Relaxed structures: AlVAs2I2

In AlVAs2I2, every Al atom was replaced by Sc, Ga or In. Each began in the structure of AlVAs2I2, and the atoms and the lattice relaxed within its symmetry.

GaVAs2I2 (Cm), held on the lattice of AlVAs2I2, spin-polarized, relaxed in PBE+D3(BJ) (VASP):
{"group": "Cm", "cell": {"a": 15.083, "b": 3.691, "c": 6.028, "beta": 111.62}, "sites": [["As", "2a", 0.1, 0, 0.8292], ["As", "2a", 0.4317, 0.5, 0.5744], ["Ga", "2a", 0.4837, 0.5, 0.2249], ["I", "2a", 0.1508, 0.5, 0.3555], ["I", "2a", 0.3293, 0, 0.9502], ["V", "2a", 0.0055, 0.5, 0.8995]]}
